Computed properties of Mg7SeSTe5 (Cm)

This crystal was modelled from Hg7S2Te5 (Cm; itself made from HgTe by substitution) by replacing 50% of the S by Se in an ordered pattern, then replacing Hg by Mg.

Structure relaxed by r2SCAN in the program VASP. Relaxed separately: LDA (VASP) and the machine-learned potential PET-MAD-S 1.6.

Computing times, on virtual CPUs of a shared server
Method | k-points | One run
r2SCAN (VASP) | 6×6×3 | 7.1 min on 8 CPUs
LDA (VASP) | 6×6×3 | 5.5 min on 1 CPU
SCAN (VASP) | 6×6×3 | 23 min on 4 CPUs
PET-MAD-S 1.6 | n/a | under 1 s on 1 CPU
One run is the wall time to compute the 14-atom cell from scratch, at fixed geometry with those k-points, plus any analysis of its bands, orbitals and charges, which differs between methods.

Spin-orbit coupling is left out of the properties listed below, though the crystal holds Te. The formation energy's elemental references include the S8 molecule.

data_Mg7SeSTe5
_symmetry_space_group_name_H-M 'Cm'
_symmetry_Int_Tables_number 8
_cell_length_a 19.202
_cell_length_b 4.435
_cell_length_c 10.837
_cell_angle_alpha 90
_cell_angle_beta 111.41
_cell_angle_gamma 90
loop_
_atom_site_label
_atom_site_fract_x
_atom_site_fract_y
_atom_site_fract_z
Se1 0.7134 0 0.3807
S1 0.2853 0 0.1178
Te1 0.4201 0 0.5321
Te2 0.5825 0 0.9661
Te3 0.855 0 0.8337
Te4 0.9987 0 0.2504
Te5 0.1476 0 0.6714
Mg1 0.0045 0 0.9991
Mg2 0.1501 0 0.4154
Mg3 0.2838 0 0.888
Mg4 0.417 0 0.2728
Mg5 0.5693 0 0.7019
Mg6 0.7291 0 0.152
Mg7 0.8433 0 0.5687

Band gap (eV): r2SCAN gives 2.71, LDA gives 2.02
Formation energy (eV/atom): r2SCAN gives −1.177, LDA gives −0.973, PET-MAD-S 1.6 gives −1.200
Volume per atom (Å³): r2SCAN gives 30.68, LDA gives 29.61, PET-MAD-S 1.6 gives 30.74
Bulk modulus (GPa): PET-MAD-S 1.6 gives 39

In r2SCAN the gap is nearly direct; the valence edge is mainly Te p; the conduction edge is mainly Mg s and Te s.

At 0 K, PET-MAD-S 1.6 finds no imaginary vibration in a supercell of 56 atoms.